Relaxed structures: TiVO4

A uniaxial stress strained TiVO4 along [001]. Positive strain is tensile. The atoms and the rest of the lattice relaxed, so that the only stress is the imposed one.

TiVO4 (I-4m2), -1% uniaxial strain along [001], spin-polarized, relaxed in PBE (Quantum ESPRESSO):
{"group": "I-4m2", "cell": {"a": 3.78, "c": 9.467}, "sites": [["O", "4e", 0, 0, 0.2054], ["O", "4f", 0, 0.5, 0.5371], ["Ti", "2d", 0, 0.5, 0.75], ["V", "2a", 0, 0, 0]]}

TiVO4 (I-4m2), -0.5% uniaxial strain along [001], spin-polarized, relaxed in PBE (Quantum ESPRESSO):
{"group": "I-4m2", "cell": {"a": 3.775, "c": 9.515}, "sites": [["O", "4e", 0, 0, 0.2047], ["O", "4f", 0, 0.5, 0.5378], ["Ti", "2d", 0, 0.5, 0.75], ["V", "2a", 0, 0, 0]]}

TiVO4 (I-4m2), +0.5% uniaxial strain along [001], spin-polarized, relaxed in PBE (Quantum ESPRESSO):
{"group": "I-4m2", "cell": {"a": 3.765, "c": 9.61}, "sites": [["O", "4e", 0, 0, 0.2035], ["O", "4f", 0, 0.5, 0.5392], ["Ti", "2d", 0, 0.5, 0.75], ["V", "2a", 0, 0, 0]]}

TiVO4 (I-4m2), +1% uniaxial strain along [001], spin-polarized, relaxed in PBE (Quantum ESPRESSO):
{"group": "I-4m2", "cell": {"a": 3.759, "c": 9.658}, "sites": [["O", "4e", 0, 0, 0.2028], ["O", "4f", 0, 0.5, 0.5399], ["Ti", "2d", 0, 0.5, 0.75], ["V", "2a", 0, 0, 0]]}

TiVO4 (I-4m2), +1% uniaxial strain along [001], other dimensions held, spin-polarized, relaxed in PBE (Quantum ESPRESSO):
{"group": "I-4m2", "cell": {"a": 3.77, "c": 9.658}, "sites": [["O", "4e", 0, 0, 0.2029], ["O", "4f", 0, 0.5, 0.5399], ["Ti", "2d", 0, 0.5, 0.75], ["V", "2a", 0, 0, 0]]}
